Tetragonal VMoPt12Pd2 from first principles

VMoPt12Pd2 was modelled from VPt6Pd (P4/mmm) by replacing 50% of the V by Mo in an ordered pattern.

Our DFT code relaxed the cell in r2SCAN, with our DFT code's soft PAW datasets, plane waves to 500 eV, Gaussian smearing of 0.1 eV. A copy was also relaxed with the hybrid HSE06 (our DFT code) and PBEsol (our DFT code).

Computing times, on virtual CPUs of a shared AMD EPYC server
Method | k-points | One run
r2SCAN (our DFT code) | 6×6×6 | 2.3 min on 1 CPU
r2SCAN (VASP) | 6×6×6 | not given
PBEsol (our DFT code) | 6×6×6 | 72 s on 1 CPU
MS1 (VASP) | 6×6×6 | not given
LAK (VASP) | 6×6×6 | not given
HSE12s (our DFT code) | 6×6×6 | 75 s on 16 CPUs
HSE06 (our DFT code) | 6×6×6 | 69 s on 16 CPUs
One run is the wall time to compute the 16-atom cell from scratch, at fixed geometry with those k-points, plus any analysis of its bands, orbitals and charges, which differs between methods.

HSE06 tends to make a metal's bands too wide and its moments too large, so a GGA is often nearer to measurement. The density of states is a broadened average over interpolated bands, and can be 20% or more from the value at the Fermi level itself. The k-mesh alone can make changes of about 3% in the density of states, so its trend here is hardly resolved.

The crystal is tetragonal (I4/mmm). Its primitive cell in POSCAR format:
VMoPt12Pd2
1.0
-3.9181 3.9181 0
-3.9181 -3.9181 0
3.9181 0 7.8305
Mo V Pd Pt
1 1 2 12
Direct
0 0 0
0.5 0.5 0
0.2496 0.2496 0.4991
0.7504 0.7504 0.5009
0 0.5 0
0.5 0 0
0.25 0.75 0.5
0.75 0.25 0.5
0.3718 0.8693 0.2411
0.8693 0.3718 0.2411
0.6282 0.1307 0.7589
0.1307 0.6282 0.7589
0.8693 0.8693 0.2411
0.3718 0.3718 0.2411
0.1307 0.1307 0.7589
0.6282 0.6282 0.7589

Property | r2SCAN | HSE06 | PBEsol
Formation energy (eV/atom) | −0.259 | −0.284 | −0.254
Volume per atom (Å³) | 15.03 | 14.88 | 14.76
Bulk modulus (GPa) | n/a | 265 | 278
Density of states within 0.4 eV of E_F (states/eV per atom) | 1.02 | 0.73 | 1.06

It has no band gap in r2SCAN, and the states at the Fermi level are mainly Pt d. It has none in HSE12s or HSE06 either.

At 0 K, PBEsol finds no imaginary vibration at the zone centre.